Relaxed structures: CsRbSnI6

In CsRbSnI6, one Sn atom in 4 was replaced by Nb or Sb. All runs used one cell of 36 atoms, in which the atoms and the lattice relaxed.

Nb substituting for Sn in CsRbSnI6 (F-43m), 1 in 4, spin-polarized, relaxed in PBEsol (GPAW):
{"group": "P-43m", "cell": {"a": 11.467}, "sites": [["Cs", "4e", 0.2523, 0.2523, 0.2523], ["I", "6f", 0, 0, 0.2416], ["I", "6g", 0.2512, 0.5, 0.5], ["I", "12h", 0, 0.2483, 0.5], ["Nb", "1a", 0, 0, 0], ["Rb", "4e", 0.2577, 0.2577, 0.7423], ["Sn", "3c", 0, 0.5, 0.5]]}

Sb substituting for Sn in CsRbSnI6 (F-43m), 1 in 4, spin-polarized, relaxed in PBEsol (GPAW):
{"group": "P-43m", "cell": {"a": 11.509}, "sites": [["Cs", "4e", 0.2505, 0.2505, 0.2505], ["I", "6f", 0, 0, 0.2527], ["I", "6g", 0.2494, 0.5, 0.5], ["I", "12h", 0, 0.2506, 0.5], ["Rb", "4e", 0.2515, 0.2515, 0.7485], ["Sb", "1a", 0, 0, 0], ["Sn", "3c", 0, 0.5, 0.5]]}
